Relaxed structures: LaYAl2O6

In LaYAl2O6, every La atom was replaced by Sc or Lu. Each began in the structure of LaYAl2O6, and the atoms and the lattice relaxed within its symmetry.

LaYAl2O6 (Imm2), relaxed in AM05 (VASP):
{"group": "Imm2", "cell": {"a": 5.287, "b": 7.47, "c": 5.311}, "sites": [["Al", "4d", 0, 0.2504, 0.4997], ["La", "2b", 0, 0.5, 0.0022], ["O", "2a", 0, 0, 0.4131], ["O", "2b", 0, 0.5, 0.5613], ["O", "8e", 0.241, 0.2096, 0.7599], ["Y", "2a", 0, 0, 0.9845]]}

ScYAl2O6 (Imm2), relaxed in r2SCAN (our DFT code):
{"group": "Imm2", "cell": {"a": 5.175, "b": 7.383, "c": 5.133}, "sites": [["Al", "4d", 0, 0.248, 0.4994], ["O", "2a", 0, 0, 0.4062], ["O", "2b", 0, 0.5, 0.6222], ["O", "8e", 0.2402, 0.3092, 0.2392], ["Sc", "2b", 0, 0.5, 0.031], ["Y", "2a", 0, 0, 0.9851]]}

LuYAl2O6 (Imm2), relaxed in r2SCAN (our DFT code):
{"group": "Imm2", "cell": {"a": 5.187, "b": 7.412, "c": 5.212}, "sites": [["Al", "4d", 0, 0.2496, 0.5], ["Lu", "2b", 0, 0.5, 0.0199], ["O", "2a", 0, 0, 0.41], ["O", "2b", 0, 0.5, 0.5987], ["O", "8e", 0.2467, 0.3021, 0.2461], ["Y", "2a", 0, 0, 0.9869]]}

LuYAl2O6 (Imm2), relaxed in PBEsol (our DFT code):
{"group": "Imm2", "cell": {"a": 5.18, "b": 7.409, "c": 5.207}, "sites": [["Al", "4d", 0, 0.2497, 0.5001], ["Lu", "2b", 0, 0.5, 0.0208], ["O", "2a", 0, 0, 0.4075], ["O", "2b", 0, 0.5, 0.6006], ["O", "8e", 0.2469, 0.3037, 0.2464], ["Y", "2a", 0, 0, 0.9855]]}

LuYAl2O6 (Imm2), relaxed in AM05 (VASP):
{"group": "Imm2", "cell": {"a": 5.185, "b": 7.417, "c": 5.211}, "sites": [["Al", "4d", 0, 0.2497, 0.5], ["Lu", "2b", 0, 0.5, 0.0206], ["O", "2a", 0, 0, 0.4073], ["O", "2b", 0, 0.5, 0.5998], ["O", "8e", 0.2473, 0.3035, 0.2468], ["Y", "2a", 0, 0, 0.9852]]}

LuYAl2O6 (Imm2), held on the lattice of LaYAl2O6, relaxed in r2SCAN (our DFT code):
{"group": "Imm2", "cell": {"a": 5.3, "b": 7.486, "c": 5.321}, "sites": [["Al", "4d", 0, 0.2495, 0.5001], ["Lu", "2b", 0, 0.5, 0.0226], ["O", "2a", 0, 0, 0.4058], ["O", "2b", 0, 0.5, 0.6027], ["O", "8e", 0.2466, 0.3044, 0.2458], ["Y", "2a", 0, 0, 0.9854]]}

LuYAl2O6 (Imm2), held on the lattice of LaYAl2O6, relaxed in PBEsol (our DFT code):
{"group": "Imm2", "cell": {"a": 5.285, "b": 7.465, "c": 5.31}, "sites": [["Al", "4d", 0, 0.2496, 0.5001], ["Lu", "2b", 0, 0.5, 0.0232], ["O", "2a", 0, 0, 0.4035], ["O", "2b", 0, 0.5, 0.6043], ["O", "8e", 0.2468, 0.3057, 0.2462], ["Y", "2a", 0, 0, 0.984]]}
